Relaxed structures: Ga2SeS

One point defect at a time was put into a sheet of Ga2SeS: Se-on-Ga antisite (next to 1 Ga, 1 S and 2 Se); Ga vacancy (next to 1 Ga, 2 S and 1 Se); S-on-Ga antisite (next to 1 Ga, 2 S and 1 Se). The perfect cell has 32 atoms. Its lattice was held, and the atoms relaxed.

A sheet of Ga2SeS, relaxed in r2SCAN:
32
Lattice="7.3644 6.3683 0 -7.3644 6.3683 0 0 0 17.9049" pbc="T T F"
Se -5.523 7.429 6.541
Se -1.841 7.429 6.541
Se 1.841 7.429 6.541
Se 5.523 7.429 6.541
S -3.682 4.246 6.701
S 0 4.246 6.701
S 3.682 4.246 6.701
S 0 10.614 6.701
Ga -1.841 3.21 7.731
Ga 1.841 3.21 7.731
Ga -3.682 6.343 7.733
Ga 0 6.343 7.733
Ga 3.682 6.343 7.733
Ga -1.841 9.578 7.731
Ga 1.841 9.578 7.731
Ga 0 12.711 7.733
Ga -1.841 3.21 10.174
Ga 1.841 3.21 10.174
Ga -3.682 6.343 10.172
Ga 0 6.343 10.172
Ga 3.682 6.343 10.172
Ga -1.841 9.578 10.174
Ga 1.841 9.578 10.174
Ga 0 12.711 10.172
S -3.682 4.246 11.204
S 0 4.246 11.204
S 3.682 4.246 11.204
S 0 10.614 11.204
Se -5.523 7.429 11.364
Se -1.841 7.429 11.364
Se 1.841 7.429 11.364
Se 5.523 7.429 11.364

A sheet of Ga2SeS, relaxed in PBEsol:
32
Lattice="7.3109 6.3215 0 -7.3109 6.3215 0 0 0 17.9049" pbc="T T F"
Se -5.483 7.374 6.526
Se -1.828 7.374 6.526
Se 1.828 7.374 6.526
Se 5.483 7.374 6.526
S -3.655 4.214 6.685
S 0 4.214 6.685
S 3.655 4.214 6.685
S 0 10.536 6.685
Ga -1.828 3.186 7.735
Ga 1.828 3.186 7.735
Ga -3.655 6.296 7.737
Ga 0 6.296 7.737
Ga 3.655 6.296 7.737
Ga -1.828 9.508 7.735
Ga 1.828 9.508 7.735
Ga 0 12.618 7.737
Ga -1.828 3.186 10.17
Ga 1.828 3.186 10.17
Ga -3.655 6.296 10.168
Ga 0 6.296 10.168
Ga 3.655 6.296 10.168
Ga -1.828 9.508 10.17
Ga 1.828 9.508 10.17
Ga 0 12.618 10.168
S -3.655 4.214 11.22
S 0 4.214 11.22
S 3.655 4.214 11.22
S 0 10.536 11.22
Se -5.483 7.374 11.379
Se -1.828 7.374 11.379
Se 1.828 7.374 11.379
Se 5.483 7.374 11.379

A neutral Se-on-Ga antisite (next to 1 Ga, 1 S and 2 Se) in a sheet of Ga2SeS, 32-atom cell, spin-polarized, relaxed in r2SCAN:
32
Lattice="7.3644 6.3683 0 -7.3644 6.3683 0 0 0 17.9049" pbc="T T F"
Se -2.126 7.683 6.033
Se 1.857 7.526 6.446
Se -5.625 7.502 6.529
Se 5.486 7.481 6.539
S -3.651 4.291 6.695
S 3.618 4.355 6.724
S 0.002 10.684 6.657
S 0.006 4.334 6.958
Ga -3.57 6.502 7.517
Ga -1.866 9.513 7.518
Ga 3.603 6.435 7.728
Ga 7.323 6.379 7.725
Ga 1.831 9.623 7.66
Ga -1.915 3.196 7.803
Ga 1.917 3.199 7.804
Se -0.169 6.215 8.152
Ga -3.613 6.339 9.991
Ga -1.79 9.517 9.999
Ga 1.845 9.559 10.108
Ga -1.841 3.147 10.236
Ga 1.902 3.137 10.228
Ga 3.714 6.326 10.165
Ga 0.011 12.69 10.154
Ga 0.094 6.15 10.575
S 3.768 4.198 11.149
S -3.683 4.265 11.129
S -0.005 10.565 11.128
Se -5.445 7.33 11.32
Se -1.828 7.403 11.329
S 0.041 4.042 11.393
Se 1.928 7.439 11.438
Se 5.546 7.371 11.41

A neutral Se-on-Ga antisite (next to 1 Ga, 1 S and 2 Se) in a sheet of Ga2SeS, 32-atom cell, spin-polarized, relaxed in PBEsol:
32
Lattice="7.3109 6.3215 0 -7.3109 6.3215 0 0 0 17.9049" pbc="T T F"
Se -2.096 7.62 6.038
Se 1.832 7.464 6.431
Se 5.441 7.425 6.52
Se -5.578 7.453 6.515
S 0.005 10.608 6.644
S -3.624 4.259 6.68
S 3.601 4.316 6.707
S 0.007 4.309 6.943
Ga -3.545 6.446 7.534
Ga -1.845 9.453 7.536
Ga 7.267 6.338 7.729
Ga 3.566 6.392 7.727
Ga 1.821 9.541 7.661
Ga -1.897 3.172 7.806
Ga 1.907 3.181 7.814
Se -0.224 6.199 8.128
Ga -3.581 6.291 9.995
Ga -1.775 9.442 10.005
Ga 1.836 9.481 10.102
Ga -1.821 3.123 10.233
Ga 1.887 3.114 10.231
Ga 3.689 6.278 10.156
Ga 0.012 12.598 10.151
Ga 0.091 6.1 10.544
S -3.655 4.233 11.143
S -0.001 10.484 11.142
S 3.747 4.167 11.165
Se -5.402 7.271 11.337
Se -1.818 7.353 11.349
S 0.041 4.005 11.41
Se 5.506 7.314 11.424
Se 1.917 7.384 11.445

A neutral Ga vacancy (next to 1 Ga, 2 S and 1 Se) in a sheet of Ga2SeS, 32-atom cell, spin-polarized, relaxed in r2SCAN:
31
Lattice="7.3644 6.3683 0 -7.3644 6.3683 0 0 0 17.9049" pbc="T T F"
Se -1.923 7.516 6.541
Se 1.841 7.543 6.473
Se 5.605 7.516 6.541
S -0.085 4.316 6.629
S 3.767 4.316 6.629
S -3.788 4.456 6.756
S 0.105 10.824 6.756
Ga -1.866 3.36 7.615
Ga -0.012 6.348 7.575
Ga 3.694 6.348 7.575
Ga -1.816 9.728 7.615
Se 1.841 1.816 7.679
Ga 1.841 9.641 7.756
Ga -0.028 0.124 7.92
Ga -3.654 6.492 7.92
Ga 1.841 2.813 10.002
Ga 0.038 6.278 10.01
Ga 3.644 6.278 10.01
Ga -1.903 3.091 10.051
Ga -1.779 9.459 10.051
Ga 1.841 9.487 10.196
Ga -3.639 6.205 10.337
Ga -0.043 12.573 10.337
S 0.085 4.063 10.874
S 3.597 4.063 10.874
S -3.653 4.097 11.269
Se -1.747 7.339 11.348
Se 1.841 7.293 11.314
Se 5.43 7.339 11.348
S -0.029 10.465 11.269
Se -5.523 7.268 11.5

A neutral Ga vacancy (next to 1 Ga, 2 S and 1 Se) in a sheet of Ga2SeS, 32-atom cell, spin-polarized, relaxed in PBEsol:
31
Lattice="7.3109 6.3215 0 -7.3109 6.3215 0 0 0 17.9049" pbc="T T F"
Se 1.828 7.492 6.446
Se -1.908 7.454 6.526
Se 5.563 7.454 6.526
S -0.044 4.256 6.65
S 3.699 4.256 6.65
S -3.761 4.426 6.745
S 0.105 10.748 6.745
Ga -1.853 3.333 7.618
Ga -0.004 6.302 7.576
Ga 3.659 6.302 7.576
Ga -1.803 9.655 7.618
Se 1.828 1.84 7.659
Ga 1.828 9.563 7.762
Ga -0.02 0.13 7.923
Ga -3.635 6.452 7.923
Ga 1.828 2.799 9.977
Ga -1.893 3.064 10.045
Ga 0.039 6.236 10.005
Ga 3.617 6.236 10.005
Ga -1.762 9.386 10.045
Ga 1.828 9.408 10.196
Ga -3.615 6.161 10.333
Ga -0.04 12.482 10.333
S 0.083 4.037 10.882
S 3.573 4.037 10.882
S -3.629 4.061 11.28
Se 1.828 7.235 11.339
S -0.027 10.383 11.28
Se -1.729 7.287 11.361
Se 5.384 7.287 11.361
Se -5.483 7.229 11.503

A neutral S-on-Ga antisite (next to 1 Ga, 2 S and 1 Se) in a sheet of Ga2SeS, 32-atom cell, spin-polarized, relaxed in r2SCAN:
32
Lattice="7.3644 6.3683 0 -7.3644 6.3683 0 0 0 17.9049" pbc="T T F"
S 4.044 4.374 6.259
Se -5.459 7.335 6.456
Se -1.776 7.356 6.527
Se 1.882 7.396 6.536
Se 5.607 7.513 6.542
S -3.605 4.222 6.715
S 0.131 10.575 6.659
S 0.08 4.203 7.07
Ga -1.855 9.645 7.528
Ga 3.779 6.187 7.552
Ga -3.649 6.332 7.711
Ga 1.908 9.551 7.719
Ga 0.06 12.682 7.655
Ga 0.06 6.461 7.832
Ga -1.896 3.15 7.866
S 1.596 3.284 8.134
Ga 3.648 6.31 10.014
Ga -1.907 9.572 9.995
Ga -0.042 12.687 10.093
Ga -3.7 6.352 10.155
Ga 1.812 9.572 10.155
Ga -1.95 3.191 10.283
Ga -0.031 6.416 10.253
Ga 1.623 3.249 10.456
S 3.606 4.228 11.112
S -0.079 10.587 11.117
S -3.772 4.282 11.26
Se 5.472 7.35 11.334
Se -1.905 7.504 11.348
S -0.166 4.325 11.353
Se -5.589 7.39 11.364
Se 1.884 7.423 11.353

A neutral S-on-Ga antisite (next to 1 Ga, 2 S and 1 Se) in a sheet of Ga2SeS, 32-atom cell, spin-polarized, relaxed in PBEsol:
32
Lattice="7.3109 6.3215 0 -7.3109 6.3215 0 0 0 17.9049" pbc="T T F"
S 4.022 4.337 6.235
Se -5.42 7.328 6.488
Se -1.767 7.301 6.506
Se 1.864 7.34 6.523
Se 5.562 7.455 6.521
S 0.137 10.502 6.639
S -3.571 4.193 6.7
S 0.077 4.173 7.062
Ga -1.828 9.568 7.528
Ga 3.75 6.138 7.554
Ga -7.251 6.273 7.66
Ga -3.627 6.29 7.719
Ga 1.901 9.482 7.722
Ga 0.049 6.417 7.839
Ga -1.888 3.116 7.881
S 1.664 3.35 8.11
Ga 3.62 6.255 10.006
Ga -1.896 9.494 9.988
Ga -0.053 12.583 10.088
Ga -3.672 6.295 10.154
Ga 1.795 9.496 10.152
Ga -1.945 3.157 10.292
Ga -0.039 6.362 10.252
Ga 1.604 3.218 10.428
S 3.582 4.189 11.121
S -0.086 10.499 11.132
S -3.754 4.245 11.283
S -0.173 4.288 11.366
Se -5.556 7.324 11.369
Se 5.423 7.281 11.356
Se 1.873 7.358 11.362
Se -1.897 7.45 11.368
